Ru2CoPdSi8 (P4mm)

This crystal was derived from Ru2CoNiSi8 (P4mm; itself made from CoSi2 by substitution) by replacing Ni by Pd.

Structure relaxed by PBE in the program VASP. Relaxed separately: the machine-learned potential MACE-MPA-0.

Computing times, on virtual CPUs of a shared server
Method | k-points | One run
PBE (VASP) | 8×8×3 | 3.3 min on 1 CPU
r2SCAN (VASP) | 8×8×3 | 5.4 min on 4 CPUs
MACE-MPA-0 | n/a | under 1 s on 1 CPU
One run is the wall time to compute the 12-atom cell from scratch, at fixed geometry with those k-points, plus any analysis of its bands, orbitals and charges, which differs between methods.

A machine-learned potential finds that this structure, once disturbed, distorts and gains at least 45 meV per atom. The density of states is a broadened average over interpolated bands, and can be 20% or more from the value at the Fermi level itself. The properties listed below are for a state with no moment on Co.

{"space_group": "P4mm (No. 99)", "abc_angstrom": [3.821, 3.821, 12.164], "angles": [90, 90, 90], "sites": [["Si", "2c", 0, 0.5, 0.3882], ["Si", "2c", 0, 0.5, 0.1303], ["Si", "2c", 0, 0.5, 0.6052], ["Si", "2c", 0, 0.5, 0.8766], ["Co", "1a", 0, 0, 0.4994], ["Pd", "1b", 0.5, 0.5, 0.738], ["Ru", "1a", 0, 0, 0.0018], ["Ru", "1b", 0.5, 0.5, 0.2602]]}

At 0 K, MACE-MPA-0 finds it unstable, with imaginary vibration in a supercell of 48 atoms (down to 142i cm⁻¹).

Property | Method and value
Formation energy (eV/atom) | PBE gives −0.307, MACE-MPA-0 gives −0.329
Volume per atom (Å³) | PBE gives 14.80, MACE-MPA-0 gives 14.72
Bulk modulus (GPa) | MACE-MPA-0 gives 165
Density of states within 0.4 eV of E_F (states/eV per atom) | PBE gives 0.43

It has no band gap in PBE, and the states at the Fermi level are mainly Ru d and Si p.